Computed properties of LuGeNO2 (Imma)

LuGeNO2 was modelled from LaGeNO2 (Imma; itself made from LaTiNO2 by substitution) by replacing La by Lu.

How was it computed?
HSE06: hybrid DFT (our DFT code), gave the structure
r2SCAN: meta-GGA DFT (our DFT code), relaxed for itself
MACE-MPA-0: machine-learned potential, relaxed for itself
mBJ: DFT with a model potential (VASP), at the HSE06 geometry

Computing times, on virtual CPUs of a shared AMD EPYC server
Method | k-points | One run
HSE06 (our DFT code) | 6×6×6 | 53 s on 4 CPUs
HSE06 (VASP) | 3×3×3 | not given
r2SCAN (our DFT code) | 6×6×6 | 41 s on 1 CPU
mBJ (VASP) | 6×6×6 | not given
TASK (VASP) | 6×6×6 | not given
DD-r2SCANH (VASP) | 4×4×4 | not given
HSE06+BSE (VASP) | 7×7×7 | not given
MACE-MPA-0 | n/a | under 1 s on 1 CPU
One run is the wall time to compute the 10-atom cell from scratch, at fixed geometry with those k-points, plus any analysis of its bands, orbitals and charges, which differs between methods. One run of DD-r2SCANH (VASP) leaves out the run for its permittivity. Semilocal runs correct the energies, forces and stresses of HSE06 (VASP) for a coarse k-mesh, and a single run's time leaves them out. The time of a method with +BSE in its name includes its semilocal bands and screening, but not the run whose gap it borrows.

A machine-learned potential finds that this structure, once disturbed, distorts and gains at least 66 meV per atom.

What does the calculation predict?
Band gap (eV): HSE06 gives 2.95, r2SCAN gives 2.06, mBJ gives 2.80
Formation energy (eV/atom): HSE06 gives −1.784, r2SCAN gives −1.927, MACE-MPA-0 gives −1.884
Volume per atom (Å³): HSE06 gives 10.48, r2SCAN gives 10.50, MACE-MPA-0 gives 10.67
Harmonic-mean electron mass (m_e): r2SCAN gives 0.757, mBJ gives 0.725
Harmonic-mean hole mass (m_e): r2SCAN gives 0.73, mBJ gives 0.95
Highest TO phonon at Γ (cm⁻¹): MACE-MPA-0 gives 706

In HSE06 the gap is direct; the valence edge is mainly N p. Local-orbital BLYP in the program SIESTA disagrees on the harmonic-mean electron mass, giving 1.009 m_e. Excitons were added by the Bethe-Salpeter equation (HSE06+BSE, in VASP), on r2SCAN bands moved rigidly to the gap of HSE06. The equation's k-mesh and limited bands can put its refractive index 5% off, or 10% near the absorption edge. HSE06's gap is often 1 to 3 eV too narrow in a wide-gap crystal, and about 1 eV in a thin film, which puts the excitons too low by as much, and an index up to 15% too high. In HSE06+BSE, the mean refractive index at 589 nm is 2.39.

What is known of its stability?
At 0 K, PBEsol in our DFT code finds it unstable, with imaginary vibration at the zone centre (down to 131i cm⁻¹).

Where are the atoms?
Orthorhombic, Imma (No. 74), with a = 5.260 Å, b = 7.383 Å, c = 5.399 Å
N 4e (0, 1/4, 0.402)
O 8g (1/4, 0.057, 3/4)
Ge 4b (0, 0, 1/2)
Lu 4e (0, 3/4, 0.011)

Lu has 1 N at 2.23 and 4 O at 2.33 Å; Ge has 2 N at 1.92 and 4 O at 1.93 Å.